Relaxed structures: Zr6CuBi2

In Zr6CuBi2, one Bi atom in 6 was replaced by As or Sb. All runs used one cell of 27 atoms, in which the atoms and the lattice relaxed.

Zr6CuBi2 (P31m), relaxed in r2SCAN:
{"group": "P31m", "cell": {"a": 7.824, "c": 3.81}, "sites": [["Bi", "2b", "1/3", "2/3", 0], ["Cu", "1a", 0, 0, 0.5004], ["Zr", "3c", 0, 0.2371, 0], ["Zr", "3c", 0, 0.604, 0.4999]]}

Zr6CuBi2 (P31m), relaxed in PBEsol:
{"group": "P31m", "cell": {"a": 7.763, "c": 3.751}, "sites": [["Bi", "2b", "1/3", "2/3", 0], ["Cu", "1a", 0, 0, 0.4997], ["Zr", "3c", 0, 0.3949, 0.5001], ["Zr", "3c", 0, 0.7614, 0]]}

Zr6CuBi2 (P31m), relaxed in HSE12:
{"group": "P31m", "cell": {"a": 7.791, "c": 3.797}, "sites": [["Bi", "2b", "1/3", "2/3", 0.9999], ["Cu", "1a", 0, 0, 0.5016], ["Zr", "3c", 0, 0.2376, 0], ["Zr", "3c", 0, 0.602, 0.4996]]}

Zr6CuBi2 (P31m), relaxed in HSE06:
{"group": "P31m", "cell": {"a": 7.799, "c": 3.797}, "sites": [["Bi", "2b", "1/3", "2/3", 0.0001], ["Cu", "1a", 0, 0, 0.499], ["Zr", "3c", 0, 0.3975, 0.5003], ["Zr", "3c", 0, 0.7623, 0]]}

As substituting for Bi in Zr6CuBi2 (P31m), 1 in 6, relaxed in r2SCAN:
{"group": "R3", "cell": {"a": 13.447, "c": 11.374}, "sites": [["As", "3a", 0, 0, 0.3333], ["Bi", "3a", 0, 0, 0.6678], ["Bi", "3a", 0, 0, 0.9992], ["Bi", "9b", 0.0022, 0.6679, 0.6667], ["Cu", "9b", 0.0004, 0.3351, 0.8333], ["Zr", "9b", 0.0649, 0.8712, 0.1731], ["Zr", "9b", 0.0652, 0.872, 0.4937], ["Zr", "9b", 0.0698, 0.8679, 0.8333], ["Zr", "9b", 0.1569, 0.4124, 0.6659], ["Zr", "9b", 0.1585, 0.4117, 0.3333], ["Zr", "9b", 0.1634, 0.4188, 0.0007]]}

As substituting for Bi in Zr6CuBi2 (P31m), 1 in 6, relaxed in PBEsol:
{"group": "R3", "cell": {"a": 13.343, "c": 11.201}, "sites": [["As", "3a", 0, 0, 0.9999], ["Bi", "3a", 0, 0, 0.3347], ["Bi", "3a", 0, 0, 0.6657], ["Bi", "9b", 0.0024, 0.668, 0.3334], ["Cu", "9b", 0.0006, 0.3355, 0.4999], ["Zr", "9b", 0.0651, 0.8716, 0.8399], ["Zr", "9b", 0.0655, 0.8725, 0.1602], ["Zr", "9b", 0.0706, 0.8684, 0.4999], ["Zr", "9b", 0.1578, 0.4129, 0.3322], ["Zr", "9b", 0.1595, 0.4121, 0.0002], ["Zr", "9b", 0.1648, 0.4198, 0.6674]]}

As substituting for Bi in Zr6CuBi2 (P31m), 1 in 6, relaxed in HSE12:
{"group": "R3", "cell": {"a": 13.399, "c": 11.332}, "sites": [["As", "3a", 0, 0, 0.0003], ["Bi", "3a", 0, 0, 0.3341], ["Bi", "3a", 0, 0, 0.6659], ["Bi", "9b", 0.0022, 0.6678, 0.3333], ["Cu", "9b", 0.0003, 0.3349, 0.5002], ["Zr", "9b", 0.0643, 0.8708, 0.84], ["Zr", "9b", 0.0645, 0.8713, 0.1601], ["Zr", "9b", 0.0681, 0.8672, 0.4997], ["Zr", "9b", 0.1573, 0.4127, 0.3326], ["Zr", "9b", 0.159, 0.4121, 0], ["Zr", "9b", 0.1635, 0.4186, 0.6673]]}

As substituting for Bi in Zr6CuBi2 (P31m), 1 in 6, relaxed in HSE06:
{"group": "R3", "cell": {"a": 13.412, "c": 11.334}, "sites": [["As", "3a", 0, 0, 0.0002], ["Bi", "3a", 0, 0, 0.3342], ["Bi", "3a", 0, 0, 0.6658], ["Bi", "9b", 0.0022, 0.6678, 0.3333], ["Cu", "9b", 0.0004, 0.335, 0.5001], ["Zr", "9b", 0.0644, 0.871, 0.8399], ["Zr", "9b", 0.0646, 0.8715, 0.1602], ["Zr", "9b", 0.0685, 0.8674, 0.4998], ["Zr", "9b", 0.1574, 0.4127, 0.3326], ["Zr", "9b", 0.159, 0.412, 0], ["Zr", "9b", 0.1637, 0.4189, 0.6673]]}

Sb substituting for Bi in Zr6CuBi2 (P31m), 1 in 6, relaxed in r2SCAN:
{"group": "R3", "cell": {"a": 13.52, "c": 11.41}, "sites": [["Bi", "3a", 0, 0, 0.3336], ["Bi", "3a", 0, 0, 0.6665], ["Bi", "9b", 0.0008, 0.6672, 0.3333], ["Cu", "9b", 0.0002, 0.334, 0.5001], ["Sb", "3a", 0, 0, 0.9999], ["Zr", "9b", 0.0679, 0.8689, 0.8355], ["Zr", "9b", 0.0679, 0.8692, 0.1644], ["Zr", "9b", 0.0694, 0.8681, 0.5], ["Zr", "9b", 0.1576, 0.4123, 0.3329], ["Zr", "9b", 0.1582, 0.4122, 0.0001], ["Zr", "9b", 0.16, 0.4144, 0.6669]]}

Sb substituting for Bi in Zr6CuBi2 (P31m), 1 in 6, relaxed in PBEsol:
{"group": "R3", "cell": {"a": 13.417, "c": 11.232}, "sites": [["Bi", "3a", 0, 0, 0.3336], ["Bi", "3a", 0, 0, 0.6665], ["Bi", "9b", 0.0009, 0.6673, 0.3333], ["Cu", "9b", 0.0002, 0.3341, 0.5001], ["Sb", "3a", 0, 0, 0.9999], ["Zr", "9b", 0.0684, 0.8693, 0.8355], ["Zr", "9b", 0.0685, 0.8696, 0.1644], ["Zr", "9b", 0.0702, 0.8685, 0.5], ["Zr", "9b", 0.1586, 0.4128, 0.3329], ["Zr", "9b", 0.1592, 0.4126, 0.0002], ["Zr", "9b", 0.1611, 0.4151, 0.6669]]}

Sb substituting for Bi in Zr6CuBi2 (P31m), 1 in 6, relaxed in HSE12:
{"group": "R3", "cell": {"a": 13.468, "c": 11.369}, "sites": [["Bi", "3a", 0, 0, 0.3333], ["Bi", "3a", 0, 0, 0.6666], ["Bi", "9b", 0.0008, 0.6671, 0.3333], ["Cu", "9b", 0.0002, 0.334, 0.5005], ["Sb", "3a", 0, 0, 0], ["Zr", "9b", 0.0669, 0.8684, 0.1643], ["Zr", "9b", 0.0669, 0.8684, 0.8354], ["Zr", "9b", 0.0679, 0.8673, 0.4999], ["Zr", "9b", 0.158, 0.4125, 0.3328], ["Zr", "9b", 0.1585, 0.4124, 0.0002], ["Zr", "9b", 0.1603, 0.4146, 0.6669]]}

Sb substituting for Bi in Zr6CuBi2 (P31m), 1 in 6, relaxed in HSE06:
{"group": "R3", "cell": {"a": 13.482, "c": 11.37}, "sites": [["Bi", "3a", 0, 0, 0.3334], ["Bi", "3a", 0, 0, 0.6666], ["Bi", "9b", 0.0008, 0.6672, 0.3333], ["Cu", "9b", 0.0002, 0.334, 0.5003], ["Sb", "3a", 0, 0, 0], ["Zr", "9b", 0.0671, 0.8685, 0.8355], ["Zr", "9b", 0.0671, 0.8687, 0.1643], ["Zr", "9b", 0.0683, 0.8675, 0.4999], ["Zr", "9b", 0.1581, 0.4125, 0.3329], ["Zr", "9b", 0.1586, 0.4124, 0.0002], ["Zr", "9b", 0.1604, 0.4147, 0.6669]]}
